Trigonal TiSi2S6 from first principles

TiSi2S6 was modelled from ZrSn2O6 (P-31m) by replacing Zr by Ti, then replacing Sn by Si, then replacing O by S.

The geometry is from r2SCAN (our DFT code, 500 eV cutoff) under symmetry constraints. Values from PBEsol (our DFT code) and the machine-learned potential MACE-MPA-0 follow a separate relaxation.

Computing times, on virtual CPUs of a shared AMD EPYC server
Method | k-points | One run
r2SCAN (our DFT code) | 6×6×6 | 28 s on 1 CPU
r2SCAN (VASP) | 6×6×6 | not given
PBEsol (our DFT code) | 6×6×6 | 18 s on 1 CPU
MS1 (VASP) | 6×6×6 | not given
LAK (VASP) | 6×6×6 | not given
HSE06 (our DFT code) | 6×6×6 | 39 s on 4 CPUs
HISS (our DFT code) | 6×6×6 | 40 s on 4 CPUs
MACE-MPA-0 | n/a | under 1 s on 1 CPU
PBEsol+DMFT (w2dynamics) | 6×6×6 | not given
One run is the wall time to compute the 9-atom cell from scratch, at fixed geometry with those k-points, plus any analysis of its bands, orbitals and charges, which differs between methods. DMFT's k-points and times are for primitive cells, which can have fewer atoms, and one run covers its bands and all the iterations of its loop.

The formation energy's elemental references include the S8 molecule. The density of states is a broadened average over interpolated bands, and can be 20% or more from the value at the Fermi level itself.

Property | Method and value
Formation energy (eV/atom) | r2SCAN gives −0.756, PBEsol gives −0.735, MACE-MPA-0 gives −0.553
Volume per atom (Å³) | r2SCAN gives 17.31, PBEsol gives 16.91, MACE-MPA-0 gives 17.57
Bulk modulus (GPa) | PBEsol gives 109, MACE-MPA-0 gives 86
Density of states at E_F (states/eV per atom) | r2SCAN gives 0.09, PBEsol gives 0.14
Shear modulus (GPa) | PBEsol gives 62, MACE-MPA-0 gives 39
Debye temperature from elasticity (K) | PBEsol gives 566, MACE-MPA-0 gives 452

It has no band gap in r2SCAN, and the states at the Fermi level are mainly Ti d and S p. Local-orbital vdW-DF2 in the program SIESTA disagrees on the volume per atom, giving 18.99 Å³. Dynamical mean-field theory (PBEsol+DMFT in w2dynamics; U = 4.6 eV and J = 0.57 eV on Ti d; a static U of 3 eV on S p) describes the paramagnet at 600 K. Such results depend on U and J, and some true Mott insulators stay metals. The paramagnet is a Fermi liquid. It has a mass enhancement of 1.1 and no large unscreened d moment.

At 0 K, PBEsol finds no imaginary vibration at the zone centre, though MACE-MPA-0 finds a vibration that is very soft or unstable.

The crystal is trigonal (P-31m). Its primitive cell in extended XYZ format, in Å:
9
Lattice="5.8138 0 0 -2.9069 5.0349 0 0 0 5.3233" pbc="T T T"
S 2.024 0 1.376
S 3.79 0 3.948
S -1.012 1.753 1.376
S -1.895 3.282 3.948
S 1.895 3.282 1.376
S 1.012 1.753 3.948
Ti 0 0 0
Si 0 3.357 2.662
Si 2.907 1.678 2.662